Relaxed structures: LiNbO3

In LiNbO3, every Nb atom was replaced by Ta or Bi. Each began in the structure of LiNbO3, and the atoms and the lattice relaxed within its symmetry.

LiNbO3 (C2/c), relaxed in PBE (ABINIT):
{"group": "C2/c", "cell": {"a": 5.626, "b": 8.845, "c": 9.961, "beta": 92.73}, "sites": [["Li", "4e", 0, 0.244, 0.25], ["Li", "4e", 0, 0.3705, 0.75], ["Nb", "8f", 0.2486, 0.4263, 0.4847], ["O", "8f", 0.0587, 0.4564, 0.1164], ["O", "8f", 0.0763, 0.0769, 0.1002], ["O", "8f", 0.1942, 0.2509, 0.6239]]}

LiTaO3 (C2/c), relaxed in PBE (ABINIT):
{"group": "C2/c", "cell": {"a": 5.599, "b": 8.857, "c": 9.978, "beta": 93.45}, "sites": [["Li", "4e", 0, 0.2599, 0.25], ["Li", "4e", 0, 0.3692, 0.75], ["O", "8f", 0.0595, 0.455, 0.1161], ["O", "8f", 0.077, 0.0772, 0.0997], ["O", "8f", 0.1932, 0.2495, 0.6231], ["Ta", "8f", 0.2479, 0.0745, 0.5074]]}

LiBiO3 (C2/c), held on the lattice of LiNbO3, relaxed in PBE (ABINIT):
{"group": "C2/c", "cell": {"a": 5.626, "b": 8.846, "c": 9.962, "beta": 92.74}, "sites": [["Bi", "8f", 0.2463, 0.0743, 0.5052], ["Li", "4e", 0, 0.2533, 0.25], ["Li", "4e", 0, 0.3833, 0.75], ["O", "8f", 0.0665, 0.4374, 0.1262], ["O", "8f", 0.0812, 0.0916, 0.1115], ["O", "8f", 0.1641, 0.2543, 0.6333]]}
